Monoclinic Ni2Cl3Br from first principles

The starting structure is that of NiCl2 (R-3m), with 1/4 of the Cl replaced by Br in one ordered arrangement.

Method
rev-vdW-DF2: plane-wave DFT (VASP), gave the structure
r2SCAN+rVV10: meta-GGA DFT (VASP), at the rev-vdW-DF2 geometry

Computing times, on virtual CPUs of a shared server
Method | k-points | One run
rev-vdW-DF2 (VASP) | 5×5×5 | 4.2 min on 8 CPUs
r2SCAN+rVV10 (VASP) | 5×5×5 | 12 min on 12 CPUs
One run is the wall time to compute the 12-atom cell from scratch, at fixed geometry with those k-points, plus any analysis of its bands, orbitals and charges, which differs between methods.

The formation energy's elemental references include the Br2 molecule. Bulk Ni2Cl3Br was computed with parallel spins. At its relaxed geometry under rev-vdW-DF2, one antiparallel start ends about 30 meV per magnetic atom higher, and no other order was tried.

Structure
The crystal is monoclinic (C2/m). Its primitive cell in fractional coordinates:
a, b, c = 6.989, 6.989, 6.117 Å; α, β, γ = 105.29°, 105.29°, 60.05°
Cl 0.3671 0.3671 0.2226
Cl 0.1319 0.6327 0.7798
Cl 0.3673 0.8681 0.2202
Cl 0.6327 0.1319 0.7798
Cl 0.8681 0.3673 0.2202
Cl 0.6329 0.6329 0.7774
Ni 0 0 0
Ni 0 0.5 0
Ni 0.5 0 0
Ni 0.5 0.5 0
Br 0.1281 0.1281 0.7453
Br 0.8719 0.8719 0.2547

Properties
Band gap (eV): rev-vdW-DF2 gives 0.51, r2SCAN+rVV10 gives 1.73
Formation energy (eV/atom): rev-vdW-DF2 gives −0.715
Spin moment per atom (μB): rev-vdW-DF2 gives 0.67, r2SCAN+rVV10 gives 0.67
Volume per atom (Å³): rev-vdW-DF2 gives 20.55
Harmonic-mean hole mass (m_e): rev-vdW-DF2 gives 1.04

In rev-vdW-DF2 the valence edge is mainly Ni d and Br p; the conduction edge is mainly Ni d.